Orthorhombic Ba2MgP2 from first principles

The starting structure is a calculated one, made by putting other elements into a structure from the Materials Project or the Crystallography Open Database and relaxing it with the learned potential PET-OMat.

How was it computed?
The geometry is from HSE06 (420 eV cutoff) under symmetry constraints. Single-point runs followed with r2SCAN+SOC. Values from r2SCAN and the machine-learned potential PET-OMat-S follow a separate relaxation.

Computing times, on virtual CPUs of a shared AMD EPYC server
Method | k-points | One run
HSE06 | 6×3×6 | 77 s on 4 CPUs
r2SCAN | 6×3×6 | 84 s on 1 CPU
r2SCAN+SOC | 6×3×6 | 82 s on 2 CPUs
HISS | 3×2×3 | 59 s on 1 CPU
PET-OMat-S | n/a | under 1 s on 1 CPU
One run is the wall time to compute the 10-atom cell from scratch, at fixed geometry with those k-points, plus any analysis of its bands, orbitals and charges, which differs between methods.

The formation energy's elemental references include orthorhombic P.

Where are the atoms?
The crystal is orthorhombic (Cmc21). Its primitive cell in fractional coordinates:
a, b, c = 4.47, 8.036, 8.759 Å; α, β, γ = 90°, 75.22°, 90°
Mg 0.4076 0.3559 0.1848
Mg 0.5924 0.8559 0.8152
P 0.1669 0.7854 0.6661
P 0.8331 0.2854 0.3339
P 0.445 0.691 0.1101
P 0.555 0.191 0.8899
Ba 0.0432 0.4983 0.9136
Ba 0.9568 0.9983 0.0864
Ba 0.2038 0.1653 0.5923
Ba 0.7962 0.6653 0.4077

What does the calculation predict?
Property | HSE06 | r2SCAN | r2SCAN+SOC | PET-OMat-S
Band gap (eV) | 1.58 | 1.25 | 1.24 | n/a
Formation energy (eV/atom) | −1.138 | −1.202 | n/a | −0.988
Volume per atom (Å³) | 30.42 | 30.64 | n/a | 31.03
Bulk modulus (GPa) | n/a | n/a | n/a | 36
Harmonic-mean electron mass (m_e) | n/a | 0.465 | 0.465 | n/a
Harmonic-mean hole mass (m_e) | n/a | 0.57 | 0.56 | n/a

In HSE06 the gap is indirect.

What is known of its stability?
At 0 K, PBEsol in a DFT program finds no imaginary vibration at the zone centre.